Relaxed structures from a DFT study of interstitial Ta in ZrO2 (Pca21)

They can include metastable forms and reference structures, such as a clean host or a free molecule. Learned potentials proposed many of the starting structures, and made any amorphous part.

A periodic cell (O64TaZr32, charge +3), relaxed in r2SCAN:
97
Lattice="10.5722 0 0 5.2861 -10.1442 0 5.2861 0 -10.1948" pbc="T T T"
Zr 16.307 -8.976 -10.174
Zr 10.741 -3.822 -10.191
Zr 13.472 -1.194 -10.179
Zr 10.711 -8.876 -10.116
Ta 13.597 -8.861 -10.094
Zr 8.01 -1.5 -9.867
O 9.602 -0.03 -9.062
O 20.088 -9.998 -8.861
O 12.013 -5.22 -8.899
O 17.267 -5.191 -8.887
O 9.359 -4.852 -8.908
O 14.66 -4.934 -8.898
O 12.215 -0.134 -8.863
O 12.35 -10.028 -8.832
O 13.872 -7.499 -8.609
O 6.28 -2.588 -8.613
O 16.627 -7.923 -8.375
O 8.659 -7.256 -8.424
O 11.39 -2.834 -8.407
O 14.077 -2.273 -8.392
O 11.305 -7.87 -8.291
O 8.797 -2.318 -8.199
Zr 15.72 -6.27 -7.663
Zr 18.425 -8.903 -7.57
Zr 10.398 -6.217 -7.636
Zr 7.778 -3.954 -7.583
Zr 13.075 -3.877 -7.615
Zr 5.156 -1.191 -7.563
Zr 10.51 -1.211 -7.612
Zr 13.042 -8.733 -7.148
O 14.407 -10.052 -6.39
O 6.461 -5.289 -6.355
O 9.116 -10.001 -6.325
O 11.794 -5.269 -6.339
O 9.133 -4.887 -6.329
O 14.463 -4.916 -6.348
O 11.787 -0.172 -6.342
O 6.463 -0.09 -6.305
O 14.835 -7.471 -6.106
O 9.755 -7.322 -5.9
O 7.161 -2.866 -5.858
O 4.557 -2.232 -5.867
O 17.689 -7.922 -5.818
O 12.493 -2.903 -5.841
O 9.878 -2.193 -5.749
O 12.338 -7.854 -5.537
Zr 15.958 -8.986 -5.156
Zr 8.081 -6.253 -5.078
Zr 5.436 -3.891 -5.058
Zr 10.715 -3.888 -5.056
Zr 8.076 -1.224 -5.063
Zr 13.355 -1.242 -5.098
Zr 10.609 -8.942 -4.99
Zr 13.384 -6.158 -5.011
O 9.269 -10.015 -3.822
O 14.612 -9.944 -3.831
O 11.976 -5.271 -3.773
O 6.713 -5.237 -3.803
O 9.343 -4.904 -3.797
O 14.655 -4.902 -3.798
O 6.669 -0.197 -3.799
O 11.915 -0.239 -3.837
O 5.973 -7.921 -3.418
O 8.695 -7.313 -3.372
O 13.97 -7.262 -3.288
O 11.294 -2.872 -3.267
O 6.017 -2.836 -3.278
O 3.391 -2.236 -3.322
O 8.679 -2.156 -3.255
O 11.237 -8.001 -3.152
Zr 7.686 -8.967 -2.789
Zr 13.077 -8.975 -2.579
Zr 13.057 -3.883 -2.556
Zr 7.758 -3.834 -2.569
Zr 5.149 -6.266 -2.506
Zr 10.409 -6.277 -2.52
Zr 5.104 -1.171 -2.509
Zr 10.42 -1.169 -2.533
O 9.228 -9.737 -1.393
O 14.513 -9.915 -1.255
O 6.502 -5.145 -1.279
O 3.87 -4.86 -1.27
O 9.196 -4.798 -1.287
O 6.61 -0.254 -1.251
O 11.769 -5.299 -1.232
O 1.426 -0.011 -1.136
O 7.143 -7.67 -1.011
O 12.597 -7.903 -0.786
O 12.491 -2.943 -0.807
O 4.605 -7.193 -0.689
O 7.262 -2.866 -0.708
O 4.511 -2.154 -0.708
O 9.938 -2.151 -0.744
O 9.747 -7.305 -0.643
Zr 8.072 -5.993 -0.066
Zr 13.396 -6.2 -0.004
Zr 10.761 -3.875 -0.023

A periodic cell (O64TaZr32, charge +3, atomic moments summing to 1.6 μB), relaxed in r2SCAN:
97
Lattice="10.5722 0 0 5.2861 -10.1442 0 5.2861 0 -10.1948" pbc="T T T"
Zr 16.381 -8.972 -10.154
Zr 10.63 -8.929 -10.165
Zr 13.442 -1.232 -10.184
Zr 8.101 -1.396 -10.127
Ta 13.723 -8.692 -9.904
O 12.321 -10.06 -9.004
O 14.907 -10.046 -8.933
O 11.993 -5.214 -8.911
O 17.286 -5.211 -8.91
O 9.359 -4.87 -8.918
O 14.649 -4.854 -8.928
O 12.21 -0.134 -8.877
O 20.079 -10.017 -8.847
O 13.9 -7.289 -8.481
O 6.122 -2.739 -8.498
O 16.664 -7.904 -8.37
O 8.681 -7.287 -8.444
O 11.33 -2.85 -8.407
O 8.702 -2.238 -8.369
O 13.975 -2.231 -8.351
O 11.305 -7.908 -8.345
Zr 15.72 -6.246 -7.674
Zr 18.429 -8.919 -7.556
Zr 10.398 -6.253 -7.649
Zr 7.781 -3.908 -7.629
Zr 13.045 -3.872 -7.609
Zr 5.112 -1.257 -7.556
Zr 10.476 -1.226 -7.595
Zr 12.992 -8.869 -7.279
O 6.482 -5.284 -6.375
O 11.787 -5.277 -6.362
O 9.127 -4.903 -6.36
O 14.454 -4.901 -6.381
O 11.772 -0.18 -6.355
O 9.11 -10.005 -6.291
O 14.401 -10.038 -6.341
O 6.444 -0.143 -6.348
O 14.986 -7.381 -6.002
O 9.777 -7.319 -5.884
O 7.162 -2.873 -5.865
O 7.164 -7.955 -5.789
O 12.469 -2.9 -5.829
O 4.532 -2.237 -5.822
O 9.83 -2.237 -5.823
O 12.373 -7.904 -5.615
Zr 15.967 -8.973 -5.137
Zr 8.073 -6.258 -5.092
Zr 13.38 -6.203 -5.076
Zr 5.437 -3.918 -5.097
Zr 10.7 -3.915 -5.085
Zr 8.069 -1.236 -5.062
Zr 13.335 -1.237 -5.075
Zr 10.624 -8.958 -5.011
O 9.284 -9.986 -3.763
O 14.619 -9.958 -3.812
O 6.685 -5.251 -3.825
O 11.956 -5.296 -3.811
O 9.325 -4.911 -3.822
O 14.62 -4.894 -3.831
O 6.668 -0.203 -3.824
O 11.936 -0.221 -3.847
O 5.974 -7.941 -3.352
O 8.65 -7.293 -3.309
O 13.948 -7.265 -3.311
O 6 -2.853 -3.3
O 11.273 -2.883 -3.289
O 3.355 -2.213 -3.271
O 8.646 -2.178 -3.272
O 11.226 -8.012 -3.172
Zr 7.68 -8.978 -2.703
Zr 13.074 -8.977 -2.604
Zr 7.75 -3.852 -2.599
Zr 13.031 -3.913 -2.594
Zr 5.117 -6.262 -2.547
Zr 10.405 -6.279 -2.548
Zr 5.125 -1.194 -2.544
Zr 10.423 -1.168 -2.534
O 11.783 -5.289 -1.262
O 6.504 -5.189 -1.299
O 3.867 -4.853 -1.285
O 9.207 -4.794 -1.322
O 6.571 -0.252 -1.27
O 1.194 -0.081 -1.27
O 9.073 -9.898 -1.219
O 14.424 -9.93 -1.24
O 7.135 -7.754 -0.858
O 12.591 -7.891 -0.811
O 12.495 -2.919 -0.808
O 4.591 -7.215 -0.734
O 7.263 -2.915 -0.709
O 4.589 -2.171 -0.738
O 9.911 -2.162 -0.725
O 9.758 -7.292 -0.648
Zr 8.077 -5.917 -0.064
Zr 13.401 -6.197 -0.013
Zr 5.443 -3.859 -0.003
Zr 10.767 -3.87 -0.028

A periodic cell (O64TaZr32, charge +1), relaxed in r2SCAN:
97
Lattice="10.5722 0 0 5.2861 -10.1442 0 5.2861 0 -10.1948" pbc="T T T"
Zr 16.122 -9.008 -10.175
Zr 10.574 -8.885 -10.156
Zr 10.697 -3.871 -10.154
Zr 13.391 -1.214 -10.171
Zr 8.115 -1.361 -10.1
Ta 13.3 -8.8 -10.033
O 19.955 -9.993 -8.86
O 17.262 -5.255 -8.897
O 11.98 -5.211 -8.89
O 9.342 -4.931 -8.908
O 14.628 -4.87 -8.908
O 12.039 -0.196 -8.883
O 14.68 -10.006 -8.846
O 6.821 -0.108 -8.846
O 11.447 -7.853 -8.523
O 8.731 -7.361 -8.482
O 13.969 -7.35 -8.527
O 16.637 -7.929 -8.416
O 11.321 -2.867 -8.354
O 6.074 -2.823 -8.422
O 8.721 -2.304 -8.357
O 13.963 -2.21 -8.34
Zr 10.427 -6.277 -7.659
Zr 15.678 -6.288 -7.679
Zr 18.37 -8.968 -7.622
Zr 7.76 -3.94 -7.619
Zr 13.064 -3.873 -7.605
Zr 5.151 -1.193 -7.614
Zr 10.434 -1.226 -7.59
Zr 13.095 -8.974 -7.374
O 6.47 -5.293 -6.362
O 11.787 -5.275 -6.357
O 9.141 -4.921 -6.367
O 14.442 -4.927 -6.359
O 14.437 -10.081 -6.278
O 9.134 -9.99 -6.323
O 6.479 -0.176 -6.293
O 11.798 -0.22 -6.341
O 15.01 -7.414 -5.998
O 17.752 -7.952 -5.878
O 9.815 -7.327 -5.93
O 12.399 -7.902 -5.751
O 7.219 -2.911 -5.823
O 12.516 -2.914 -5.791
O 4.581 -2.228 -5.839
O 9.86 -2.25 -5.796
Zr 16.004 -8.998 -5.126
Zr 8.074 -6.268 -5.125
Zr 13.382 -6.245 -5.073
Zr 5.441 -3.916 -5.083
Zr 10.73 -3.921 -5.078
Zr 13.384 -1.224 -5.074
Zr 10.672 -8.955 -5.04
Zr 8.084 -1.259 -5.005
O 9.342 -9.996 -3.777
O 14.667 -9.975 -3.774
O 6.736 -5.253 -3.808
O 11.992 -5.287 -3.799
O 9.35 -4.905 -3.815
O 14.671 -4.928 -3.805
O 6.716 -0.182 -3.786
O 11.985 -0.222 -3.787
O 6.002 -7.912 -3.468
O 8.701 -7.31 -3.425
O 13.955 -7.297 -3.329
O 11.279 -2.882 -3.267
O 6.041 -2.834 -3.314
O 3.385 -2.245 -3.288
O 11.269 -7.968 -3.247
O 8.685 -2.183 -3.216
Zr 13.064 -8.963 -2.554
Zr 7.726 -8.911 -2.646
Zr 7.754 -3.868 -2.559
Zr 13.045 -3.912 -2.564
Zr 5.161 -6.306 -2.513
Zr 10.376 -6.285 -2.547
Zr 5.131 -1.195 -2.53
Zr 10.45 -1.175 -2.499
O 6.434 -5.109 -1.283
O 3.813 -4.88 -1.257
O 9.161 -4.856 -1.288
O 6.534 -0.237 -1.253
O 6.594 -10.14 -1.167
O 9.155 -9.986 -1.191
O 14.417 -9.973 -1.248
O 11.735 -5.296 -1.246
O 6.908 -7.572 -1.112
O 12.428 -7.917 -0.789
O 9.594 -7.411 -0.806
O 4.415 -7.267 -0.815
O 12.462 -2.908 -0.792
O 7.25 -2.887 -0.692
O 4.584 -2.226 -0.747
O 9.91 -2.154 -0.684
Zr 13.332 -6.241 -0.02
Zr 8.019 -6.074 -0.03
Zr 10.732 -3.883 -0.001

A periodic cell (O64TaZr32, charge +5), relaxed in r2SCAN:
97
Lattice="10.5722 0 0 5.2861 -10.1442 0 5.2861 0 -10.1948" pbc="T T T"
Zr 13.406 -1.207 -10.172
O 19.712 -9.677 -8.986
O 14.545 -9.915 -8.889
O 17.33 -5.342 -8.9
O 12.019 -5.184 -8.946
O 9.329 -4.847 -8.948
O 14.654 -4.831 -8.944
O 11.843 -0.286 -8.93
O 6.317 -0.049 -8.784
O 16.464 -7.886 -8.525
O 11.417 -7.734 -8.475
O 6.081 -3.002 -8.515
O 13.935 -7.167 -8.447
O 11.278 -2.893 -8.374
O 8.596 -2.2 -8.441
O 14.061 -2.142 -8.34
O 8.777 -7.368 -8.226
Zr 17.883 -8.976 -7.673
Zr 15.689 -6.165 -7.694
Zr 10.472 -5.966 -7.693
Zr 7.792 -3.932 -7.693
Zr 13.069 -3.826 -7.662
Ta 10.177 -8.91 -7.581
Zr 10.299 -1.242 -7.643
Zr 13.304 -8.739 -7.41
Zr 5.331 -1.613 -7.398
O 8.898 -10.006 -6.508
O 11.41 -9.926 -6.403
O 6.52 -5.181 -6.358
O 11.82 -5.217 -6.359
O 9.151 -4.958 -6.362
O 14.468 -4.883 -6.365
O 14.272 -10.096 -6.272
O 11.569 -0.128 -6.336
O 9.97 -7.5 -6.132
O 14.97 -7.477 -6.122
O 6.95 -2.578 -6.144
O 17.64 -7.877 -5.887
O 12.441 -2.83 -5.881
O 9.729 -2.337 -5.875
O 12.481 -7.872 -5.688
O 4.478 -2.256 -5.709
Zr 8.077 -6.291 -5.138
Zr 13.423 -6.218 -5.069
Zr 10.754 -3.889 -5.062
Zr 13.308 -1.209 -5.088
Zr 15.929 -8.92 -4.987
Zr 5.454 -3.943 -5.044
Zr 8.098 -1.293 -4.961
Zr 10.733 -8.738 -4.631
O 9.399 -10.075 -3.841
O 14.702 -10.063 -3.752
O 6.775 -5.299 -3.833
O 12.044 -5.286 -3.805
O 9.358 -4.95 -3.825
O 14.706 -4.931 -3.795
O 12.036 -0.18 -3.81
O 6.766 -0.109 -3.825
O 8.995 -7.509 -3.635
O 14.137 -7.399 -3.425
O 6.152 -2.84 -3.393
O 6.158 -7.922 -3.304
O 11.346 -2.92 -3.309
O 8.742 -2.291 -3.306
O 3.398 -2.242 -3.275
O 11.495 -7.879 -3.021
Zr 7.867 -8.999 -2.617
Zr 5.172 -1.244 -2.559
Zr 13.197 -8.99 -2.477
Zr 5.177 -6.279 -2.521
Zr 10.447 -6.19 -2.503
Zr 7.811 -3.932 -2.534
Zr 13.12 -3.904 -2.524
Zr 10.49 -1.274 -2.525
O 9.207 -9.979 -1.298
O 11.853 -5.312 -1.253
O 6.541 -5.246 -1.279
O 3.901 -4.935 -1.263
O 9.188 -4.91 -1.284
O 1.349 -0.246 -1.296
O 6.581 -0.231 -1.294
O 14.554 -10.028 -1.248
O 7.232 -7.932 -0.864
O 4.565 -7.317 -0.781
O 9.809 -7.302 -0.83
O 1.936 -2.879 -0.771
O 4.553 -2.191 -0.755
O 9.85 -2.244 -0.754
O 7.219 -2.863 -0.749
O 12.571 -8.038 -0.633
Zr 5.566 -8.999 -0.244
Zr 10.705 -9.005 -0.097
Zr 10.77 -3.919 -0.07
Zr 8.103 -6.253 -0.022
Zr 13.393 -6.318 0
Zr 5.477 -3.862 -0.036
Zr 2.845 -1.204 -0.015

A periodic cell (O64TaZr32, charge +2, atomic moments summing to 0.8 μB), relaxed in r2SCAN:
97
Lattice="10.5722 0 0 5.2861 -10.1442 0 5.2861 0 -10.1948" pbc="T T T"
Zr 16.208 -8.999 -10.185
Zr 10.705 -3.863 -10.16
Zr 16.023 -3.885 -10.193
Zr 13.392 -1.24 -10.159
Zr 10.515 -8.878 -10.142
Zr 8.109 -1.341 -10.097
Ta 13.314 -8.788 -10.008
O 14.735 -9.973 -8.88
O 11.99 -5.195 -8.883
O 17.284 -5.242 -8.895
O 9.354 -4.932 -8.904
O 14.647 -4.885 -8.899
O 12.078 -0.17 -8.88
O 19.985 -10.017 -8.845
O 6.876 -0.065 -8.812
O 11.453 -7.832 -8.561
O 8.768 -7.398 -8.537
O 13.945 -7.365 -8.507
O 16.666 -7.905 -8.433
O 6.094 -2.803 -8.444
O 11.341 -2.842 -8.378
O 8.73 -2.287 -8.368
O 13.983 -2.227 -8.346
Zr 10.432 -6.275 -7.66
Zr 15.689 -6.289 -7.676
Zr 18.385 -8.956 -7.598
Zr 7.772 -3.927 -7.621
Zr 13.067 -3.872 -7.601
Zr 5.17 -1.204 -7.589
Zr 10.439 -1.223 -7.599
Zr 13.109 -8.913 -7.296
O 6.465 -5.297 -6.363
O 11.776 -5.275 -6.351
O 9.129 -4.931 -6.363
O 14.443 -4.937 -6.353
O 14.417 -10.099 -6.286
O 9.119 -10.005 -6.31
O 6.464 -0.152 -6.276
O 11.783 -0.215 -6.339
O 14.946 -7.466 -6.042
O 9.772 -7.354 -5.965
O 17.718 -7.941 -5.88
O 7.197 -2.902 -5.845
O 12.504 -2.92 -5.796
O 9.847 -2.261 -5.813
O 4.568 -2.239 -5.84
O 12.347 -7.874 -5.733
Zr 15.984 -9.004 -5.129
Zr 8.07 -6.271 -5.117
Zr 13.37 -6.227 -5.064
Zr 5.439 -3.919 -5.085
Zr 10.713 -3.924 -5.076
Zr 13.369 -1.24 -5.076
Zr 10.641 -8.955 -5.023
Zr 8.07 -1.27 -5.008
O 9.322 -10.011 -3.771
O 14.652 -9.982 -3.773
O 6.726 -5.257 -3.809
O 11.981 -5.293 -3.788
O 9.346 -4.924 -3.81
O 14.656 -4.922 -3.808
O 6.702 -0.19 -3.785
O 11.966 -0.234 -3.788
O 5.998 -7.909 -3.475
O 8.706 -7.334 -3.419
O 13.96 -7.304 -3.348
O 11.274 -2.883 -3.276
O 6.04 -2.838 -3.318
O 3.382 -2.249 -3.289
O 11.262 -7.978 -3.228
O 8.682 -2.2 -3.228
Zr 7.703 -8.935 -2.699
Zr 13.067 -8.972 -2.573
Zr 7.755 -3.884 -2.552
Zr 13.034 -3.906 -2.557
Zr 5.155 -6.284 -2.538
Zr 10.383 -6.288 -2.534
Zr 5.129 -1.207 -2.533
Zr 10.434 -1.192 -2.498
O 6.435 -5.132 -1.277
O 3.82 -4.871 -1.259
O 9.161 -4.875 -1.282
O 6.534 -0.243 -1.252
O 14.402 -9.973 -1.233
O 9.122 -9.929 -1.202
O 11.741 -5.296 -1.239
O 6.565 -10.115 -1.146
O 6.988 -7.609 -1.12
O 12.472 -7.913 -0.801
O 4.457 -7.26 -0.834
O 12.454 -2.885 -0.802
O 9.637 -7.423 -0.721
O 7.245 -2.893 -0.707
O 4.58 -2.205 -0.745
O 9.896 -2.167 -0.698
Zr 13.35 -6.223 -0.02
Zr 8.02 -6.075 -0.01

A periodic cell (O64TaZr32, charge +4, atomic moments summing to 0.8 μB), relaxed in r2SCAN:
97
Lattice="10.5722 0 0 5.2861 -10.1442 0 5.2861 0 -10.1948" pbc="T T T"
Zr 10.684 -8.924 -10.134
Zr 13.487 -1.265 -10.136
Zr 16.685 -8.926 -9.995
Ta 13.999 -8.81 -10.031
Zr 8.004 -1.535 -9.988
O 12.574 -9.89 -9.076
O 15.113 -10.136 -9.031
O 11.995 -5.215 -8.892
O 17.284 -5.176 -8.883
O 14.646 -4.957 -8.921
O 9.372 -4.874 -8.894
O 15.044 -0.031 -8.869
O 12.475 -0.055 -8.77
O 6.3 -2.576 -8.694
O 8.716 -7.353 -8.556
O 13.934 -7.433 -8.592
O 11.427 -2.781 -8.497
O 14.114 -2.383 -8.429
O 11.335 -7.885 -8.303
O 8.795 -2.301 -8.32
O 16.724 -7.855 -8.243
Zr 10.367 -6.271 -7.645
Zr 15.695 -6.235 -7.631
Zr 7.781 -3.93 -7.595
Zr 13.036 -3.891 -7.607
Zr 10.534 -1.257 -7.553
Zr 5.153 -1.355 -7.49
Zr 18.511 -8.783 -7.339
Zr 13.005 -8.711 -7.184
O 14.369 -10.059 -6.406
O 14.413 -4.941 -6.356
O 6.45 -0.089 -6.395
O 9.103 -10.113 -6.28
O 6.441 -5.274 -6.337
O 11.731 -5.274 -6.344
O 9.084 -4.948 -6.323
O 11.744 -0.12 -6.324
O 14.764 -7.485 -6.116
O 9.553 -7.498 -6.045
O 7.01 -2.79 -5.991
O 12.359 -2.845 -5.932
O 4.423 -2.327 -5.827
O 9.759 -2.267 -5.843
O 17.598 -7.897 -5.697
O 12.217 -7.835 -5.604
Zr 15.88 -8.987 -5.129
Zr 10.655 -3.915 -5.064
Zr 13.277 -1.27 -5.05
Zr 8.025 -1.232 -5.113
Zr 10.571 -9.017 -5.006
Zr 8.038 -6.25 -5.007
Zr 13.326 -6.19 -5.028
Zr 5.392 -3.92 -5.042
O 11.858 -0.235 -3.856
O 9.224 -9.998 -3.752
O 14.541 -9.975 -3.835
O 11.921 -5.296 -3.788
O 6.663 -5.242 -3.792
O 9.319 -4.945 -3.792
O 14.579 -4.913 -3.816
O 6.602 -0.242 -3.84
O 13.933 -7.306 -3.36
O 11.269 -2.862 -3.352
O 8.607 -2.222 -3.363
O 5.912 -7.948 -3.33
O 8.629 -7.325 -3.299
O 5.962 -2.866 -3.284
O 3.342 -2.247 -3.309
O 11.193 -8.03 -3.215
Zr 7.589 -9.011 -2.709
Zr 13.027 -9.011 -2.611
Zr 12.995 -3.906 -2.59
Zr 7.742 -3.844 -2.562
Zr 5.081 -6.272 -2.531
Zr 10.404 -6.321 -2.515
Zr 5.071 -1.206 -2.498
Zr 10.362 -1.176 -2.544
O 8.865 -10.068 -1.279
O 6.483 -5.217 -1.273
O 9.153 -4.867 -1.287
O 3.848 -4.846 -1.284
O 1.048 -0.066 -1.294
O 14.349 -9.948 -1.216
O 11.748 -5.269 -1.242
O 6.507 -0.225 -1.228
O 12.635 -7.797 -0.917
O 12.416 -2.905 -0.887
O 7.26 -7.835 -0.811
O 7.212 -2.884 -0.755
O 9.836 -2.253 -0.831
O 9.871 -7.365 -0.667
O 4.635 -7.205 -0.735
O 4.484 -2.216 -0.728
Zr 13.422 -6.16 -0.017
Zr 8.014 -5.987 -0.05
Zr 10.726 -3.887 -0.029
Zr 5.445 -3.846 -0.009

A periodic cell (O64TaZr32, charge +5), relaxed in r2SCAN:
97
Lattice="10.5722 0 0 5.2861 -10.1442 0 5.2861 0 -10.1948" pbc="T T T"
Zr 18.713 -6.132 -10.105
Zr 10.455 -8.886 -10.011
Ta 14.202 -8.888 -10.01
Zr 17.23 -8.887 -10.01
Zr 13.227 -6.058 -10.001
Zr 15.917 -3.872 -9.997
Zr 10.633 -3.755 -10.026
Zr 7.942 -1.564 -10.02
Zr 13.426 -1.487 -9.918
O 15.339 -10.114 -9.134
O 12.687 -9.924 -9.046
O 19.066 -7.948 -8.997
O 15.141 -0.376 -8.977
O 14.848 -5.232 -8.849
O 9.537 -5.147 -8.775
O 11.749 -2.563 -8.762
O 6.459 -2.522 -8.776
O 17.469 -5.103 -8.726
O 14.399 -2.771 -8.659
O 9.094 -2.573 -8.678
O 13.898 -7.562 -8.607
O 12.114 -5.104 -8.634
O 12.511 -0.17 -8.603
O 11.253 -7.791 -8.45
O 16.654 -7.821 -8.377
Zr 7.905 -3.83 -7.453
Zr 10.644 -1.266 -7.496
Zr 15.795 -6.329 -7.373
Zr 13.136 -3.788 -7.362
Zr 5.211 -1.404 -7.411
Zr 10.568 -6.262 -7.343
Zr 12.927 -8.773 -7.202
Zr 18.322 -8.769 -7.189
O 11.453 -10.031 -6.438
O 16.745 -9.98 -6.307
O 12.085 -2.41 -6.266
O 8.869 -0.035 -6.296
O 9.305 -7.596 -6.214
O 14.586 -7.625 -6.155
O 9.018 -5.056 -6.18
O 14.293 -5.104 -6.243
O 6.374 -5.031 -6.196
O 6.794 -2.514 -6.225
O 9.49 -2.518 -6.175
O 3.624 -0.057 -6.228
O 11.682 -4.983 -6.132
O 14.699 -2.588 -6.11
O 11.928 -7.507 -5.975
O 17.256 -7.55 -5.877
Zr 7.965 -1.346 -4.974
Zr 10.418 -8.914 -4.933
Zr 15.704 -8.859 -4.894
Zr 7.966 -6.274 -4.853
Zr 13.237 -6.28 -4.913
Zr 5.312 -3.813 -4.914
Zr 10.48 -3.814 -4.914
Zr 13.235 -1.337 -4.915
O 6.685 -0.074 -3.947
O 11.929 -0.116 -3.848
O 9.302 -10.142 -3.672
O 9.488 -5.103 -3.651
O 14.696 -5.034 -3.717
O 11.68 -2.641 -3.695
O 14.195 -7.566 -3.599
O 12.082 -5.216 -3.561
O 6.792 -5.11 -3.602
O 6.373 -2.594 -3.629
O 9.017 -2.567 -3.645
O 3.717 -2.518 -3.583
O 9.306 -0.026 -3.61
O 11.456 -7.791 -3.516
O 8.867 -7.585 -3.526
O 6.162 -7.739 -3.385
Zr 7.638 -8.995 -2.622
Zr 13.035 -9.002 -2.635
Zr 13.134 -3.84 -2.466
Zr 10.568 -1.359 -2.48
Zr 5.22 -1.291 -2.454
Zr 5.21 -6.215 -2.416
Zr 7.904 -3.8 -2.373
Zr 10.642 -6.356 -2.329
O 5.968 -9.976 -1.376
O 11.374 -9.955 -1.446
O 12.509 -7.456 -1.221
O 3.826 -4.851 -1.168
O 12.116 -2.519 -1.193
O 3.328 -0.065 -1.222
O 6.457 -5.107 -1.051
O 9.092 -5.056 -1.15
O 11.747 -5.061 -1.065
O 6.9 -2.528 -1.096
O 9.539 -2.477 -1.05
O 4.28 -2.391 -0.976
O 13.785 -9.817 -0.829
O 7.399 -7.848 -0.777
O 4.567 -7.247 -0.847
O 10.053 -7.661 -0.693

A periodic cell (O64TaZr32, charge +4, atomic moments summing to 0.8 μB), relaxed in r2SCAN:
97
Lattice="10.5722 0 0 5.2861 -10.1442 0 5.2861 0 -10.1948" pbc="T T T"
Zr 13.421 -6.271 -10.177
Zr 18.67 -6.321 -10.16
Zr 8.138 -1.176 -10.191
Zr 13.43 -1.208 -10.149
O 20.207 -10.072 -8.93
O 14.725 -9.948 -8.863
O 17.326 -5.269 -8.889
O 12.02 -5.217 -8.921
O 9.347 -4.865 -8.935
O 14.654 -4.847 -8.931
O 11.993 -0.226 -8.875
O 6.881 -0.069 -8.94
O 16.439 -7.798 -8.565
O 11.243 -7.836 -8.457
O 6.089 -2.906 -8.535
O 8.667 -2.256 -8.48
O 13.869 -7.207 -8.382
O 11.291 -2.883 -8.403
O 14.017 -2.217 -8.378
O 8.634 -7.36 -8.315
Zr 15.652 -6.158 -7.664
Zr 10.49 -5.986 -7.697
Zr 7.775 -3.888 -7.674
Zr 13.057 -3.847 -7.656
Zr 13.102 -8.924 -7.585
Zr 10.299 -1.269 -7.587
Ta 9.781 -8.808 -7.482
Zr 17.687 -8.924 -7.448
Zr 5.213 -1.533 -7.442
O 8.673 -10.138 -6.48
O 11.21 -9.884 -6.528
O 9.14 -4.959 -6.372
O 6.504 -5.178 -6.333
O 11.795 -5.216 -6.344
O 14.417 -4.876 -6.345
O 8.742 -0.034 -6.322
O 11.307 -0.047 -6.223
O 6.915 -2.578 -6.145
O 9.857 -7.429 -6.037
O 15.073 -7.352 -6.006
O 12.362 -2.782 -5.952
O 9.677 -2.382 -5.879
O 12.454 -7.888 -5.751
O 4.421 -2.303 -5.772
O 7.062 -7.851 -5.692
Zr 13.421 -6.271 -5.094
Zr 8.094 -6.236 -5.079
Zr 10.752 -3.893 -5.06
Zr 5.434 -3.93 -5.046
Zr 13.254 -1.261 -5.002
Zr 8.063 -1.36 -4.94
Zr 15.848 -8.778 -4.784
Zr 10.783 -8.714 -4.632
O 9.416 -10.059 -3.854
O 6.774 -5.273 -3.789
O 12.057 -5.274 -3.794
O 9.375 -4.94 -3.806
O 14.704 -4.948 -3.774
O 6.768 -0.09 -3.845
O 12.043 -0.118 -3.778
O 14.684 -10.114 -3.732
O 9.022 -7.485 -3.563
O 14.232 -7.495 -3.492
O 6.206 -2.789 -3.443
O 11.431 -2.844 -3.386
O 3.459 -2.27 -3.295
O 8.796 -2.33 -3.277
O 6.192 -7.893 -3.147
O 11.573 -7.833 -3.051
Zr 7.906 -8.986 -2.579
Zr 5.191 -1.231 -2.565
Zr 13.219 -9.015 -2.456
Zr 5.177 -6.248 -2.458
Zr 10.462 -6.19 -2.48
Zr 7.823 -3.922 -2.494
Zr 13.133 -3.917 -2.515
Zr 10.512 -1.27 -2.502
O 9.244 -9.975 -1.285
O 9.208 -4.913 -1.268
O 1.357 -0.235 -1.308
O 6.612 -0.242 -1.292
O 14.562 -9.998 -1.206
O 11.866 -5.296 -1.239
O 6.551 -5.242 -1.243
O 3.895 -4.945 -1.242
O 7.302 -7.948 -0.779
O 4.584 -7.325 -0.751
O 9.854 -7.307 -0.812
O 1.946 -2.861 -0.804
O 4.607 -2.22 -0.815
O 9.873 -2.247 -0.763
O 12.592 -8.03 -0.666
O 7.252 -2.866 -0.737
Zr 5.623 -9.011 -0.16
Zr 10.757 -9.012 -0.066
Zr 10.791 -3.907 -0.042
Zr 5.472 -3.844 -0.013
